Relaxed structures: BaPtBiO6

In BaPtBiO6, every Pt atom was replaced by Ni or Pd. Each began in the structure of BaPtBiO6, and the atoms and the lattice relaxed within its symmetry.

BaPtBiO6 (P312), relaxed in r2SCAN+rVV10 (our DFT code):
{"group": "P312", "cell": {"a": 5.433, "c": 5.712}, "sites": [["Ba", "1a", 0, 0, 0], ["Bi", "1d", "1/3", "2/3", 0.5], ["O", "6l", 0.383, 0.0227, 0.696], ["Pt", "1f", "2/3", "1/3", 0.5]]}

BaPtBiO6 (P312), relaxed in TM (VASP):
{"group": "P312", "cell": {"a": 5.46, "c": 5.745}, "sites": [["Ba", "1a", 0, 0, 0], ["Bi", "1d", "1/3", "2/3", 0.5], ["O", "6l", 0.3822, 0.0238, 0.6976], ["Pt", "1f", "2/3", "1/3", 0.5]]}

BaNiBiO6 (P312), spin-polarized, relaxed in r2SCAN+rVV10 (our DFT code):
{"group": "P312", "cell": {"a": 5.229, "c": 5.754}, "sites": [["Ba", "1a", 0, 0, 0], ["Bi", "1d", "1/3", "2/3", 0.5], ["Ni", "1f", "2/3", "1/3", 0.5], ["O", "6l", 0.3975, 0.0357, 0.6925]]}

BaNiBiO6 (P312), spin-polarized, relaxed in TM (VASP):
{"group": "P312", "cell": {"a": 5.26, "c": 5.786}, "sites": [["Ba", "1a", 0, 0, 0], ["Bi", "1d", "1/3", "2/3", 0.5], ["Ni", "1f", "2/3", "1/3", 0.5], ["O", "6l", 0.3966, 0.0365, 0.6945]]}

BaNiBiO6 (P312), spin-polarized, relaxed in HSE06 (our DFT code):
{"group": "P312", "cell": {"a": 5.228, "c": 5.764}, "sites": [["Ba", "1a", 0, 0, 0], ["Bi", "1d", "1/3", "2/3", 0.5], ["Ni", "1f", "2/3", "1/3", 0.5], ["O", "6l", 0.3985, 0.0335, 0.6896]]}

BaPdBiO6 (P312), relaxed in TM (VASP):
{"group": "P312", "cell": {"a": 5.413, "c": 5.779}, "sites": [["Ba", "1a", 0, 0, 0], ["Bi", "1d", "1/3", "2/3", 0.5], ["O", "6l", 0.3859, 0.0215, 0.7], ["Pd", "1f", "2/3", "1/3", 0.5]]}

BaNiBiO6 (P312), held on the lattice of BaPtBiO6, spin-polarized, relaxed in r2SCAN+rVV10 (our DFT code):
{"group": "P312", "cell": {"a": 5.433, "c": 5.712}, "sites": [["Ba", "1a", 0, 0, 0], ["Bi", "1d", "1/3", "2/3", 0.5], ["Ni", "1f", "2/3", "1/3", 0.5], ["O", "6l", 0.4004, 0.0352, 0.69]]}

BaNiBiO6 (P312), held on the lattice of BaPtBiO6, spin-polarized, relaxed in TM (VASP):
{"group": "P312", "cell": {"a": 5.46, "c": 5.745}, "sites": [["Ba", "1a", 0, 0, 0], ["Bi", "1d", "1/3", "2/3", 0.5], ["Ni", "1f", "2/3", "1/3", 0.5], ["O", "6l", 0.3993, 0.036, 0.6916]]}

BaNiBiO6 (P312), held on the lattice of BaPtBiO6, spin-polarized, relaxed in HSE06 (our DFT code):
{"group": "P312", "cell": {"a": 5.412, "c": 5.769}, "sites": [["Ba", "1a", 0, 0, 0], ["Bi", "1d", "1/3", "2/3", 0.5], ["Ni", "1f", "2/3", "1/3", 0.5], ["O", "6l", 0.4031, 0.0322, 0.6867]]}
